Hexagonal HfZrWC from first principles

HfZrWC was derived from HfTiWC (P-6m2; itself made from Nb2AlC by substitution) by replacing Ti by Zr.

Method
r2SCAN: meta-GGA DFT (VASP), gave the structure
PBEsol: plane-wave DFT (GPAW), relaxed for itself
MACE-MPA-0: machine-learned potential, relaxed for itself
PBE: all-electron DFT (FLEUR), at the r2SCAN geometry

Computing times, on virtual CPUs of a shared server
Method | k-points | One run
r2SCAN (VASP) | 13×13×3 | not given
PBEsol (GPAW) | 13×13×3 | 4.1 min on 2 CPUs
PBE (FLEUR) | 13×13×3 | not given
LAK (VASP) | 13×13×3 | not given
MACE-MPA-0 | n/a | under 1 s on 1 CPU
One run is the wall time to compute the 8-atom cell from scratch, at fixed geometry with those k-points, plus any analysis of its bands, orbitals and charges, which differs between methods.

A machine-learned potential finds that this structure, once disturbed, distorts and gains at least 12 meV per atom. The density of states is a broadened average over interpolated bands, and can be 20% or more from the value at the Fermi level itself. The formation energy's elemental references include diamond-cubic C.

Structure
The crystal is hexagonal (P-6m2). Its primitive cell in POSCAR format:
HfZrWC
1.0
3.125 0 0
-1.5625 2.7064 0
0 0 15.4795
C Zr Hf W
2 2 2 2
Direct
0 0 0.7627
0 0 0.2373
0.3333 0.6667 0.5
0.6667 0.3333 0
0.6667 0.3333 0.3238
0.6667 0.3333 0.6762
0.3333 0.6667 0.8378
0.3333 0.6667 0.1621

Stability
At 0 K, MACE-MPA-0 finds it unstable against strain.

Properties
Formation energy (eV/atom): r2SCAN gives −0.260, PBEsol gives −0.239, MACE-MPA-0 gives −0.282
Volume per atom (Å³): r2SCAN gives 16.36, PBEsol gives 16.03, MACE-MPA-0 gives 16.25
Density of states at E_F (states/eV per atom): r2SCAN gives 0.81, PBEsol gives 0.90, PBE gives 0.90

It has no band gap in r2SCAN, and the states at the Fermi level are mainly W d, Zr d and Hf d.